Crystal record: BaCuSn3 (I4mm)

The starting structure is a calculated one from the Open Quantum Materials Database.

How was it computed?
The geometry is from r2SCAN (500 eV cutoff) under symmetry constraints. Values from PBEsol follow a separate relaxation.

Computing times, on virtual CPUs of a shared AMD EPYC server
Method | k-points | One run
r2SCAN | 8×8×8 | 65 s on 1 CPU
PBEsol | 8×8×8 | 50 s on 1 CPU
r2SCAN+SOC | 8×8×8 | 1.7 min on 2 CPUs
HSE06 | 7×7×7 | 69 s on 6 CPUs
One run is the wall time to compute the 5-atom cell from scratch, at fixed geometry with those k-points, plus any analysis of its bands, orbitals and charges, which differs between methods.

The plasma energy is the unscreened one, from the bands' slopes on the Fermi surface, which was sampled on a fine grid of its own, and not on the k-mesh. It is not the plasmon's energy, which is shifted by transitions between bands. Among metals that have been measured, Drude fits to optical data mostly come within 10% of such values for simple and noble metals. They are up to about 40% lower for transition metals and their compounds, and lower still for strongly correlated ones. The mean over directions is a root mean square, and can be far from the value in any one direction: here the values in the basal plane and along c differ by a factor of up to 2.6. The resistivity is only the part that phonons cause in a perfect, ordered crystal, by the Boltzmann equation with harmonic phonons and no thermal expansion. In tests, half of 74 compounds measured 1.1 to 2 times r2SCAN's value, or 1.2 to 2.1 times PBEsol's, in part from their defects. A quarter measured more, carbides often several times as much, and a few about a third less than was computed. The mean over directions is the inverse of the mean conductivity, and is near a polycrystal's value.

Where are the atoms?
The crystal is tetragonal (I4mm). Its primitive cell in fractional coordinates:
a, b, c = 4.945, 4.945, 6.523 Å; α, β, γ = 112.27°, 112.27°, 90°
Cu 0.6496 0.6496 0.2992
Sn 0.4105 0.4105 0.8209
Sn 0.7491 0.2491 0.4983
Sn 0.2491 0.7491 0.4983
Ba 0.0004 0.0004 0.0008

What is known of its stability?
At 0 K, r2SCAN finds no imaginary vibration in a supercell of 135 atoms.

What does the calculation predict?
Formation energy (eV/atom): r2SCAN gives −0.423, PBEsol gives −0.458
Volume per atom (Å³): r2SCAN gives 26.93, PBEsol gives 25.98
Resistivity from phonons at 300 K (mean over directions), in μΩ cm: r2SCAN gives 17.0, PBEsol gives 17.1
Drude plasma energy (mean over directions), in eV: r2SCAN gives 4.67, PBEsol gives 4.61

It has no band gap in r2SCAN. It has none in HSE06 either.